Relaxed structures: Hf2ZrSe4Te2

Biaxial strain was applied to Hf2ZrSe4Te2 in the (100) plane. Positive strain is tensile. Indices refer to the conventional cell of the ordered crystal (C2/m). The atoms and the rest of the lattice relaxed, so that the only stress is the imposed one.

Hf2ZrSe4Te2 (C2/m), +1.2% biaxial strain in the (100) plane, relaxed in PBE+D3(BJ) (VASP):
{"group": "C2/m", "cell": {"a": 14.28, "b": 3.815, "c": 9.119, "beta": 106.58}, "sites": [["Hf", "4i", 0.1624, 0, 0.3231], ["Se", "4i", 0.0292, 0, 0.8082], ["Se", "4i", 0.1937, 0.5, 0.1386], ["Te", "4i", 0.1293, 0.5, 0.5407], ["Zr", "2b", 0, 0.5, 0]]}

Hf2ZrSe4Te2 (C2/m), +2.4% biaxial strain in the (100) plane, relaxed in PBE+D3(BJ) (VASP):
{"group": "C2/m", "cell": {"a": 14.257, "b": 3.861, "c": 9.227, "beta": 107.14}, "sites": [["Hf", "4i", 0.1619, 0, 0.3237], ["Se", "4i", 0.0302, 0, 0.8125], ["Se", "4i", 0.1938, 0.5, 0.1437], ["Te", "4i", 0.129, 0.5, 0.5373], ["Zr", "2b", 0, 0.5, 0]]}

Hf2ZrSe4Te2 (C2/m), +3.6% biaxial strain in the (100) plane, relaxed in PBE+D3(BJ) (VASP):
{"group": "C2/m", "cell": {"a": 14.252, "b": 3.906, "c": 9.336, "beta": 107.79}, "sites": [["Hf", "4i", 0.1613, 0, 0.3242], ["Se", "4i", 0.031, 0, 0.8168], ["Se", "4i", 0.1939, 0.5, 0.1486], ["Te", "4i", 0.1287, 0.5, 0.5338], ["Zr", "2b", 0, 0.5, 0]]}

Hf2ZrSe4Te2 (C2/m), +3.6% biaxial strain in the (100) plane, other dimensions held, relaxed in PBE+D3(BJ) (VASP):
{"group": "C2/m", "cell": {"a": 14.37, "b": 3.906, "c": 9.335, "beta": 106.66}, "sites": [["Hf", "4i", 0.1617, 0, 0.3237], ["Se", "4i", 0.0285, 0, 0.814], ["Se", "4i", 0.1919, 0.5, 0.1454], ["Te", "4i", 0.1305, 0.5, 0.5358], ["Zr", "2b", 0, 0.5, 0]]}
